Relaxed structures: ZrCo4P2

Films of ZrCo4P2 with (001) faces were cut to different thicknesses. Each has the bulk's composition, and bare surfaces. Indices refer to the conventional cell of the ordered crystal (P42/mnm). The in-plane lattice was held at the bulk's, and all atoms relaxed.

ZrCo4P2 (P42/mnm), spin-polarized, relaxed in r2SCAN (doubtful):
{"group": "P4_2/mnm", "cell": {"a": 6.887, "c": 3.551}, "sites": [["Co", "8i", 0.0814, 0.3386, 0.5], ["P", "4f", 0.2196, 0.7804, 0.5], ["Zr", "2a", 0, 0, 0]]}

The (001) surface of ZrCo4P2 (P42/mnm), 3.5 Å film, spin-polarized, relaxed in PBEsol:
14
Lattice="6.8154 0 0 0 6.8154 0 0 0 14.7459" pbc="T T F"
P 5.33 1.486 6.304
P 1.486 5.33 6.304
Co 2.214 0.552 6.664
Co 0.552 2.214 6.664
Co 6.264 4.601 6.664
Co 4.601 6.264 6.664
Zr 3.408 3.408 6.775
Zr 0 0 7.971
Co 3.959 1.194 8.082
Co 5.622 2.856 8.082
Co 1.194 3.959 8.082
Co 2.856 5.622 8.082
P 1.922 1.922 8.442
P 4.893 4.893 8.442

The (001) surface of ZrCo4P2 (P42/mnm), 3.5 Å film, spin-polarized, relaxed in r2SCAN (doubtful):
14
Lattice="6.886 0 0 0 6.886 0 0 0 14.7459" pbc="T T F"
P 5.349 1.537 6.287
P 1.537 5.349 6.287
Co 2.307 0.58 6.606
Co 0.58 2.307 6.606
Co 6.306 4.579 6.606
Co 4.579 6.306 6.606
Zr 3.443 3.443 6.834
Zr 0 0 7.912
Co 4.023 1.136 8.139
Co 5.75 2.863 8.139
Co 1.136 4.023 8.139
Co 2.863 5.75 8.139
P 1.906 1.906 8.459
P 4.98 4.98 8.459

The (001) surface of ZrCo4P2 (P42/mnm), 5.2 Å film, spin-polarized, relaxed in PBEsol:
21
Lattice="6.8154 0 0 0 6.8154 0 0 0 16.4919" pbc="T T F"
P 5.287 1.528 6.412
P 1.528 5.287 6.412
Co 2.268 0.551 6.605
Co 0.551 2.268 6.605
Zr 3.408 3.408 6.607
Co 6.264 4.547 6.605
Co 4.547 6.264 6.605
Zr 0 0 8.246
Co 3.959 1.117 8.246
P 1.917 1.917 8.246
Co 5.699 2.856 8.246
Co 1.117 3.959 8.246
P 4.898 4.898 8.246
Co 2.856 5.699 8.246
Co 2.268 0.551 9.887
Co 0.551 2.268 9.887
Zr 3.408 3.408 9.885
Co 6.264 4.547 9.887
Co 4.547 6.264 9.887
P 5.287 1.528 10.08
P 1.528 5.287 10.08

The (001) surface of ZrCo4P2 (P42/mnm), 5.2 Å film, spin-polarized, relaxed in r2SCAN (doubtful):
21
Lattice="6.886 0 0 0 6.886 0 0 0 16.4919" pbc="T T F"
P 5.357 1.529 6.358
P 1.529 5.357 6.358
Co 2.352 0.572 6.547
Co 0.572 2.352 6.547
Co 6.314 4.534 6.547
Co 4.534 6.314 6.547
Zr 3.443 3.443 6.602
Zr 0 0 8.246
Co 4.022 1.126 8.246
P 1.97 1.97 8.246
Co 5.76 2.864 8.246
Co 1.126 4.022 8.246
P 4.916 4.916 8.246
Co 2.864 5.76 8.246
Co 2.352 0.572 9.945
Co 0.572 2.352 9.945
Zr 3.443 3.443 9.89
Co 6.314 4.534 9.945
Co 4.534 6.314 9.945
P 5.357 1.529 10.134
P 1.529 5.357 10.134

The (001) surface of ZrCo4P2 (P42/mnm), 7.0 Å film, spin-polarized, relaxed in PBEsol:
28
Lattice="6.8154 0 0 0 6.8154 0 0 0 18.2378" pbc="T T F"
P 5.268 1.548 6.394
P 1.548 5.268 6.394
Co 2.282 0.556 6.597
Co 0.556 2.282 6.597
Zr 3.408 3.408 6.635
Co 6.259 4.533 6.597
Co 4.533 6.259 6.597
Zr 0 0 8.107
Co 3.963 1.118 8.25
Co 5.698 2.852 8.25
Co 1.118 3.963 8.25
Co 2.852 5.698 8.25
P 1.918 1.918 8.266
P 4.897 4.897 8.266
Co 2.29 0.555 9.988
P 5.326 1.489 9.972
Co 0.555 2.29 9.988
Co 6.26 4.525 9.988
P 1.489 5.326 9.972
Co 4.525 6.26 9.988
Zr 3.408 3.408 10.131
Zr 0 0 11.603
Co 3.964 1.126 11.641
Co 5.69 2.852 11.641
Co 1.126 3.964 11.641
Co 2.852 5.69 11.641
P 1.86 1.86 11.843
P 4.955 4.955 11.843

The (001) surface of ZrCo4P2 (P42/mnm), 7.0 Å film, spin-polarized, relaxed in r2SCAN (doubtful):
28
Lattice="6.886 0 0 0 6.886 0 0 0 18.2378" pbc="T T F"
P 5.329 1.557 6.294
P 1.557 5.329 6.294
Co 2.249 0.546 6.581
Co 0.546 2.249 6.581
Zr 3.443 3.443 6.63
Co 6.34 4.637 6.581
Co 4.637 6.34 6.581
Zr 0 0 8.071
Co 4.021 1.118 8.212
Co 5.768 2.865 8.212
Co 1.118 4.021 8.212
Co 2.865 5.768 8.212
P 1.973 1.973 8.26
P 4.913 4.913 8.26
Co 2.325 0.578 10.025
P 5.416 1.47 9.978
Co 0.578 2.325 10.025
Co 6.308 4.561 10.025
P 1.47 5.416 9.978
Co 4.561 6.308 10.025
Zr 3.443 3.443 10.167
Zr 0 0 11.608
Co 3.989 1.194 11.657
Co 5.692 2.897 11.657
Co 1.194 3.989 11.657
Co 2.897 5.692 11.657
P 1.886 1.886 11.944
P 5 5 11.944

The (001) surface of ZrCo4P2 (P42/mnm), 8.7 Å film, spin-polarized, relaxed in PBEsol:
35
Lattice="6.8154 0 0 0 6.8154 0 0 0 19.9837" pbc="T T F"
P 5.273 1.542 6.4
P 1.542 5.273 6.4
Co 2.279 0.556 6.597
Co 0.556 2.279 6.597
Zr 3.408 3.408 6.633
Co 6.26 4.536 6.597
Co 4.536 6.26 6.597
Zr 0 0 8.135
Co 3.961 1.116 8.241
Co 5.7 2.854 8.241
Co 1.116 3.961 8.241
Co 2.854 5.7 8.241
P 1.905 1.905 8.265
P 4.91 4.91 8.265
Co 2.297 0.548 9.992
P 5.315 1.5 9.992
Co 0.548 2.297 9.992
Zr 3.408 3.408 9.992
Co 6.267 4.519 9.992
P 1.5 5.315 9.992
Co 4.519 6.267 9.992
Co 3.961 1.116 11.743
P 1.905 1.905 11.718
Co 5.7 2.854 11.743
Co 1.116 3.961 11.743
P 4.91 4.91 11.718
Co 2.854 5.7 11.743
Zr 0 0 11.848
Co 2.279 0.556 13.387
Co 0.556 2.279 13.387
Zr 3.408 3.408 13.351
Co 6.26 4.536 13.387
Co 4.536 6.26 13.387
P 5.273 1.542 13.583
P 1.542 5.273 13.583

The (001) surface of ZrCo4P2 (P42/mnm), 8.7 Å film, spin-polarized, relaxed in r2SCAN (doubtful):
35
Lattice="6.886 0 0 0 6.886 0 0 0 19.9837" pbc="T T F"
P 5.331 1.555 6.309
P 1.555 5.331 6.309
Co 2.261 0.536 6.569
Co 0.536 2.261 6.569
Zr 3.443 3.443 6.619
Co 6.35 4.625 6.569
Co 4.625 6.35 6.569
Zr 0 0 8.137
Co 4.012 1.12 8.211
P 1.946 1.946 8.246
Co 5.766 2.874 8.211
Co 1.12 4.012 8.211
P 4.94 4.94 8.246
Co 2.874 5.766 8.211
Co 2.329 0.562 9.992
P 5.394 1.492 9.992
Co 0.562 2.329 9.992
Zr 3.443 3.443 9.992
Co 6.324 4.557 9.992
P 1.492 5.394 9.992
Co 4.557 6.324 9.992
P 1.946 1.946 11.738
P 4.94 4.94 11.738
Zr 0 0 11.847
Co 4.012 1.12 11.773
Co 5.766 2.874 11.773
Co 1.12 4.012 11.773
Co 2.874 5.766 11.773
Co 2.261 0.536 13.414
Co 0.536 2.261 13.414
Zr 3.443 3.443 13.365
Co 6.35 4.625 13.414
Co 4.625 6.35 13.414
P 5.331 1.555 13.675
P 1.555 5.331 13.675
